Relaxed structures: MnFeAl2

One point defect at a time was put into MnFeAl2: Al vacancy; Fe-on-Al antisite. The perfect cell has 32 atoms. Its lattice was held, and the atoms relaxed.

MnFeAl2 (Fm-3m), spin-polarized, relaxed in r2SCAN+rVV10:
{"group": "Fm-3m", "cell": {"a": 5.937}, "sites": [["Al", "8c", 0.25, 0.25, 0.25], ["Fe", "4b", 0, 0, 0.5], ["Mn", "4a", 0, 0, 0]]}

A neutral Al vacancy in MnFeAl2 (Fm-3m), 32-atom cell, spin-polarized, relaxed in PBEsol:
{"group": "F-43m", "cell": {"a": 11.539}, "sites": [["Al", "4b", 0, 0, 0.5], ["Al", "4c", 0.25, 0.25, 0.25], ["Al", "4d", 0.25, 0.25, 0.75], ["Al", "24f", 0, 0, 0.2583], ["Al", "24g", 0.0059, 0.25, 0.25], ["Fe", "16e", 0.1229, 0.1229, 0.8771], ["Fe", "16e", 0.1247, 0.1247, 0.3753], ["Mn", "16e", 0.1074, 0.1074, 0.1074], ["Mn", "16e", 0.1282, 0.1282, 0.6282]]}

A neutral Al vacancy in MnFeAl2 (Fm-3m), 32-atom cell, spin-polarized, relaxed in r2SCAN+rVV10:
{"group": "F-43m", "cell": {"a": 11.874}, "sites": [["Al", "4b", 0, 0, 0.5], ["Al", "4c", 0.25, 0.25, 0.25], ["Al", "4d", 0.25, 0.25, 0.75], ["Al", "24f", 0, 0, 0.2609], ["Al", "24g", 0.0176, 0.25, 0.25], ["Fe", "16e", 0.1217, 0.1217, 0.3783], ["Fe", "16e", 0.1287, 0.1287, 0.8713], ["Mn", "16e", 0.087, 0.087, 0.087], ["Mn", "16e", 0.1293, 0.1293, 0.6293]]}

A neutral Fe-on-Al antisite in MnFeAl2 (Fm-3m), 32-atom cell, spin-polarized, relaxed in PBEsol:
{"group": "F-43m", "cell": {"a": 11.539}, "sites": [["Al", "4b", 0, 0, 0.5], ["Al", "4c", 0.25, 0.25, 0.25], ["Al", "4d", 0.25, 0.25, 0.75], ["Al", "24f", 0, 0, 0.2502], ["Al", "24g", 0.0008, 0.25, 0.25], ["Fe", "4a", 0, 0, 0], ["Fe", "16e", 0.1235, 0.1235, 0.8765], ["Fe", "16e", 0.1244, 0.1244, 0.3756], ["Mn", "16e", 0.122, 0.122, 0.122], ["Mn", "16e", 0.1253, 0.1253, 0.6253]]}

A neutral Fe-on-Al antisite in MnFeAl2 (Fm-3m), 32-atom cell, spin-polarized, relaxed in r2SCAN+rVV10:
{"group": "F-43m", "cell": {"a": 11.874}, "sites": [["Al", "4b", 0, 0, 0.5], ["Al", "4c", 0.25, 0.25, 0.25], ["Al", "4d", 0.25, 0.25, 0.75], ["Al", "24f", 0, 0, 0.2469], ["Al", "24g", 0.0003, 0.25, 0.75], ["Fe", "4a", 0, 0, 0], ["Fe", "16e", 0.1243, 0.1243, 0.8757], ["Fe", "16e", 0.1246, 0.1246, 0.3754], ["Mn", "16e", 0.1242, 0.1242, 0.6242], ["Mn", "16e", 0.1264, 0.1264, 0.1264]]}
